Relaxed structures: SnHf2SiO8

In SnHf2SiO8, every Sn atom was replaced by Ti or Zr. Each began in the structure of SnHf2SiO8, and the atoms and the lattice relaxed within its symmetry.

SnHf2SiO8 (Pm), unstable to distortion according to a learned potential, relaxed in r2SCAN (VASP):
{"group": "Pm", "cell": {"a": 4.625, "b": 3.104, "c": 9.331, "beta": 91.21}, "sites": [["Hf", "1a", 0.0011, 0, 0.0015], ["Hf", "1b", 0.4938, 0.5, 0.7316], ["O", "1a", 0.2662, 0, 0.6311], ["O", "1a", 0.3115, 0, 0.164], ["O", "1a", 0.6887, 0, 0.8347], ["O", "1a", 0.73, 0, 0.3684], ["O", "1b", 0.1787, 0.5, 0.4136], ["O", "1b", 0.1983, 0.5, 0.8994], ["O", "1b", 0.8009, 0.5, 0.1041], ["O", "1b", 0.8204, 0.5, 0.5839], ["Si", "1a", 0.0014, 0, 0.499], ["Sn", "1b", 0.5091, 0.5, 0.2688]]}

SnHf2SiO8 (Pm), unstable to distortion according to a learned potential, relaxed in WC (SIESTA):
{"group": "Pm", "cell": {"a": 4.633, "b": 3.12, "c": 9.347, "beta": 91.16}, "sites": [["Hf", "1a", 0.0004, 0, 0.0001], ["Hf", "1b", 0.4937, 0.5, 0.7318], ["O", "1a", 0.2676, 0, 0.6327], ["O", "1a", 0.3096, 0, 0.1629], ["O", "1a", 0.6887, 0, 0.8338], ["O", "1a", 0.7308, 0, 0.3685], ["O", "1b", 0.1775, 0.5, 0.4153], ["O", "1b", 0.1987, 0.5, 0.8992], ["O", "1b", 0.8016, 0.5, 0.1017], ["O", "1b", 0.821, 0.5, 0.5849], ["Si", "1a", 0.002, 0, 0.5003], ["Sn", "1b", 0.5083, 0.5, 0.2689]]}

TiHf2SiO8 (Pm), unstable to distortion according to a learned potential, relaxed in r2SCAN (VASP):
{"group": "Pm", "cell": {"a": 4.576, "b": 3.046, "c": 9.252, "beta": 91.04}, "sites": [["Hf", "1a", 0.998, 0, 0.0079], ["Hf", "1b", 0.494, 0.5, 0.7315], ["O", "1a", 0.2687, 0, 0.6267], ["O", "1a", 0.3193, 0, 0.1729], ["O", "1a", 0.6968, 0, 0.8358], ["O", "1a", 0.7224, 0, 0.3633], ["O", "1b", 0.1856, 0.5, 0.4057], ["O", "1b", 0.2044, 0.5, 0.9038], ["O", "1b", 0.7893, 0.5, 0.109], ["O", "1b", 0.8231, 0.5, 0.5807], ["Si", "1a", 0.9978, 0, 0.4937], ["Ti", "1b", 0.5005, 0.5, 0.2689]]}

TiHf2SiO8 (Pm), unstable to distortion according to a learned potential, relaxed in PBEsol (VASP):
{"group": "Pm", "cell": {"a": 4.576, "b": 3.039, "c": 9.247, "beta": 90.99}, "sites": [["Hf", "1a", 0.9981, 0, 0.0082], ["Hf", "1b", 0.4947, 0.5, 0.732], ["O", "1a", 0.2705, 0, 0.6269], ["O", "1a", 0.3188, 0, 0.1731], ["O", "1a", 0.6989, 0, 0.8358], ["O", "1a", 0.7201, 0, 0.3627], ["O", "1b", 0.1848, 0.5, 0.405], ["O", "1b", 0.2061, 0.5, 0.9043], ["O", "1b", 0.7881, 0.5, 0.1088], ["O", "1b", 0.8234, 0.5, 0.581], ["Si", "1a", 0.9974, 0, 0.4934], ["Ti", "1b", 0.4991, 0.5, 0.2686]]}

TiHf2SiO8 (Pm), unstable to distortion according to a learned potential, relaxed in WC (SIESTA):
{"group": "Pm", "cell": {"a": 4.575, "b": 3.049, "c": 9.248, "beta": 91.02}, "sites": [["Hf", "1a", 0.9979, 0, 0.0085], ["Hf", "1b", 0.4943, 0.5, 0.7319], ["O", "1a", 0.2708, 0, 0.627], ["O", "1a", 0.3195, 0, 0.1735], ["O", "1a", 0.6987, 0, 0.8355], ["O", "1a", 0.72, 0, 0.3622], ["O", "1b", 0.185, 0.5, 0.4048], ["O", "1b", 0.2059, 0.5, 0.9048], ["O", "1b", 0.7876, 0.5, 0.1089], ["O", "1b", 0.8231, 0.5, 0.5809], ["Si", "1a", 0.9975, 0, 0.4933], ["Ti", "1b", 0.4996, 0.5, 0.2688]]}

ZrHf2SiO8 (Pm), unstable to distortion according to a learned potential, relaxed in r2SCAN (VASP):
{"group": "Pm", "cell": {"a": 4.654, "b": 3.124, "c": 9.38, "beta": 91.53}, "sites": [["Hf", "1a", 0.9994, 0, 0.9981], ["Hf", "1b", 0.4923, 0.5, 0.7317], ["O", "1a", 0.2654, 0, 0.6323], ["O", "1a", 0.3101, 0, 0.1634], ["O", "1a", 0.6871, 0, 0.8343], ["O", "1a", 0.7381, 0, 0.37], ["O", "1b", 0.1806, 0.5, 0.4166], ["O", "1b", 0.1996, 0.5, 0.8978], ["O", "1b", 0.8022, 0.5, 0.0985], ["O", "1b", 0.8189, 0.5, 0.5871], ["Si", "1a", 0, 0, 0.5019], ["Zr", "1b", 0.5064, 0.5, 0.2686]]}

ZrHf2SiO8 (Pm), unstable to distortion according to a learned potential, relaxed in PBEsol (VASP):
{"group": "Pm", "cell": {"a": 4.654, "b": 3.115, "c": 9.373, "beta": 91.44}, "sites": [["Hf", "1a", 0.9994, 0, 0.9983], ["Hf", "1b", 0.4931, 0.5, 0.7321], ["O", "1a", 0.2671, 0, 0.6327], ["O", "1a", 0.309, 0, 0.1637], ["O", "1a", 0.6887, 0, 0.8344], ["O", "1a", 0.7359, 0, 0.3692], ["O", "1b", 0.1802, 0.5, 0.4159], ["O", "1b", 0.201, 0.5, 0.8984], ["O", "1b", 0.8007, 0.5, 0.0984], ["O", "1b", 0.8194, 0.5, 0.5872], ["Si", "1a", 0.9999, 0, 0.5016], ["Zr", "1b", 0.5056, 0.5, 0.2681]]}

ZrHf2SiO8 (Pm), unstable to distortion according to a learned potential, relaxed in WC (SIESTA):
{"group": "Pm", "cell": {"a": 4.653, "b": 3.127, "c": 9.371, "beta": 91.48}, "sites": [["Hf", "1a", 0.9992, 0, 0.9985], ["Hf", "1b", 0.4927, 0.5, 0.7319], ["O", "1a", 0.267, 0, 0.633], ["O", "1a", 0.3094, 0, 0.1644], ["O", "1a", 0.6882, 0, 0.8341], ["O", "1a", 0.7363, 0, 0.3685], ["O", "1b", 0.1812, 0.5, 0.416], ["O", "1b", 0.2007, 0.5, 0.8987], ["O", "1b", 0.8, 0.5, 0.0982], ["O", "1b", 0.8191, 0.5, 0.5869], ["Si", "1a", 0.0001, 0, 0.5015], ["Zr", "1b", 0.5062, 0.5, 0.2684]]}
